Relaxed structures: Mg2SnO4

A uniaxial stress strained Mg2SnO4 along [100]. Positive strain is tensile. Indices refer to the conventional cell of the ordered crystal (C2/m). The atoms and the rest of the lattice relaxed, so that the only stress is the imposed one.

Mg2SnO4 (C2/m), relaxed in HSE06 (VASP):
{"group": "C2/m", "cell": {"a": 10.827, "b": 3.196, "c": 5.138, "beta": 113.24}, "sites": [["Mg", "4i", 0.1863, 0.5, 0.6465], ["O", "4i", 0.1127, 0.5, 0.9368], ["O", "4i", 0.1348, 0, 0.4072], ["Sn", "2a", 0, 0, 0]]}

Mg2SnO4 (C2/m), -0.75% uniaxial strain along [100], relaxed in r2SCAN (VASP):
{"group": "C2/m", "cell": {"a": 10.728, "b": 3.171, "c": 5.139, "beta": 114.41}, "sites": [["Mg", "4i", 0.1927, 0.5, 0.6616], ["O", "4i", 0.1223, 0.5, 0.9591], ["O", "4i", 0.1318, 0, 0.4169], ["Sn", "2a", 0, 0, 0]]}

Mg2SnO4 (C2/m), -0.75% uniaxial strain along [100], relaxed in PBEsol (VASP):
{"group": "C2/m", "cell": {"a": 10.733, "b": 3.171, "c": 5.16, "beta": 114.81}, "sites": [["Mg", "4i", 0.1937, 0.5, 0.6648], ["O", "4i", 0.125, 0.5, 0.9656], ["O", "4i", 0.1309, 0, 0.418], ["Sn", "2a", 0, 0, 0]]}

Mg2SnO4 (C2/m), -0.75% uniaxial strain along [100], relaxed in HSE06 (VASP):
{"group": "C2/m", "cell": {"a": 10.838, "b": 3.195, "c": 5.137, "beta": 113.32}, "sites": [["Mg", "4i", 0.1866, 0.5, 0.6471], ["O", "4i", 0.1128, 0.5, 0.9372], ["O", "4i", 0.1349, 0, 0.4075], ["Sn", "2a", 0, 0, 0]]}

Mg2SnO4 (C2/m), +0.75% uniaxial strain along [100], relaxed in r2SCAN (VASP):
{"group": "C2/m", "cell": {"a": 10.89, "b": 3.166, "c": 5.127, "beta": 114.87}, "sites": [["Mg", "4i", 0.194, 0.5, 0.664], ["O", "4i", 0.121, 0.5, 0.9568], ["O", "4i", 0.1331, 0, 0.4176], ["Sn", "2a", 0, 0, 0]]}

Mg2SnO4 (C2/m), +0.75% uniaxial strain along [100], relaxed in PBEsol (VASP):
{"group": "C2/m", "cell": {"a": 10.896, "b": 3.166, "c": 5.149, "beta": 115.28}, "sites": [["Mg", "4i", 0.1952, 0.5, 0.6675], ["O", "4i", 0.1238, 0.5, 0.9635], ["O", "4i", 0.1322, 0, 0.4188], ["Sn", "2a", 0, 0, 0]]}

Mg2SnO4 (C2/m), +1.5% uniaxial strain along [100], relaxed in r2SCAN (VASP):
{"group": "C2/m", "cell": {"a": 10.971, "b": 3.164, "c": 5.121, "beta": 115.09}, "sites": [["Mg", "4i", 0.1947, 0.5, 0.6651], ["O", "4i", 0.1203, 0.5, 0.9555], ["O", "4i", 0.1338, 0, 0.4179], ["Sn", "2a", 0, 0, 0]]}

Mg2SnO4 (C2/m), +1.5% uniaxial strain along [100], relaxed in PBEsol (VASP):
{"group": "C2/m", "cell": {"a": 10.977, "b": 3.163, "c": 5.144, "beta": 115.52}, "sites": [["Mg", "4i", 0.1959, 0.5, 0.6687], ["O", "4i", 0.1232, 0.5, 0.9624], ["O", "4i", 0.1328, 0, 0.4191], ["Sn", "2a", 0, 0, 0]]}

Mg2SnO4 (C2/m), +1.5% uniaxial strain along [100], other dimensions held, relaxed in r2SCAN (VASP):
{"group": "C2/m", "cell": {"a": 10.971, "b": 3.169, "c": 5.147, "beta": 114.93}, "sites": [["Mg", "4i", 0.1932, 0.5, 0.662], ["O", "4i", 0.1191, 0.5, 0.9522], ["O", "4i", 0.134, 0, 0.4157], ["Sn", "2a", 0, 0, 0]]}

Mg2SnO4 (C2/m), +1.5% uniaxial strain along [100], other dimensions held, relaxed in PBEsol (VASP):
{"group": "C2/m", "cell": {"a": 10.977, "b": 3.168, "c": 5.168, "beta": 115.38}, "sites": [["Mg", "4i", 0.1947, 0.5, 0.6661], ["O", "4i", 0.1222, 0.5, 0.9596], ["O", "4i", 0.1331, 0, 0.4173], ["Sn", "2a", 0, 0, 0]]}
